Cubic ScPt2Pb from first principles

This crystal was built from ScCo2Sn (Fm-3m) by replacing Sn by Pb, then replacing Co by Pt.

Structure relaxed by r2SCAN in our DFT code. Relaxed separately: the hybrid HSE06 (our DFT code), PBEsol (our DFT code) and the machine-learned potential SevenNet-l3i5.

Computing times, on virtual CPUs of a shared AMD EPYC server
Method | k-points | One run
r2SCAN (our DFT code) | 11×11×11 | 36 s on 1 CPU
r2SCAN (VASP) | 11×11×11 | not given
PBEsol (our DFT code) | 11×11×11 | 18 s on 1 CPU
rMS-RPBEl (VASP) | 11×11×11 | not given
r2SCAN+rVV10 (VASP) | 11×11×11 | not given
HSE06 (our DFT code) | 9×9×9 | 21 s on 6 CPUs
RPA@PBEsol (VASP) | n/a | not given
SevenNet-l3i5 | n/a | under 1 s on 1 CPU
One run is the wall time to compute the 4-atom cell from scratch, at fixed geometry with those k-points, plus any analysis of its bands, orbitals and charges, which differs between methods. The RPA's time for a cell covers about twenty starts of its program, on the primitive cell and several k-meshes, which count as one run.

The Fermi velocity is from interpolated bands, which at times puts it 10 to 20% too low. HSE06 tends to make a metal's bands too wide and its moments too large, so a GGA is often nearer to measurement. The density of states is a broadened average over interpolated bands, and can be 20% or more from the value at the Fermi level itself.

data_ScPt2Pb
_symmetry_space_group_name_H-M 'Fm-3m'
_symmetry_Int_Tables_number 225
_cell_length_a 6.692
_cell_length_b 6.692
_cell_length_c 6.692
_cell_angle_alpha 90
_cell_angle_beta 90
_cell_angle_gamma 90
loop_
_atom_site_label
_atom_site_fract_x
_atom_site_fract_y
_atom_site_fract_z
Sc1 0 0 0
Pt1 0.25 0.25 0.25
Pb1 0 0 0.5

Formation energy (eV/atom): r2SCAN gives −0.728, HSE06 gives −0.828, PBEsol gives −0.651, SevenNet-l3i5 gives −0.700
Volume per atom (Å³): r2SCAN gives 18.73, HSE06 gives 18.56, PBEsol gives 18.34, SevenNet-l3i5 gives 19.20
Bulk modulus (GPa): HSE06 gives 133
Density of states at E_F (states/eV per atom): r2SCAN gives 0.47, HSE06 gives 0.40, PBEsol gives 0.51
Shear modulus (GPa): HSE06 gives 14
Highest phonon at Γ (cm⁻¹): r2SCAN gives 172, HSE06 gives 184, PBEsol gives 176, SevenNet-l3i5 gives 145
Mean Fermi velocity (10⁵ m/s): r2SCAN gives 7.3, HSE06 gives 8.4, PBEsol gives 6.8

It has no band gap in r2SCAN. It has none in HSE06 either.

At 0 K, r2SCAN finds no imaginary vibration at the zone centre, though PBEsol finds almost no stiffness against one strain. The RPA's numerical error is about 5 meV per atom in a crystal with a clear gap and 15 in one without (40 in a magnetic metal), or at times three times that, so it doesn't resolve smaller differences. In RPA@PBEsol (VASP), at the r2SCAN geometry and so with some strain energy, this crystal's formation energy from the elements is −0.713 eV/atom.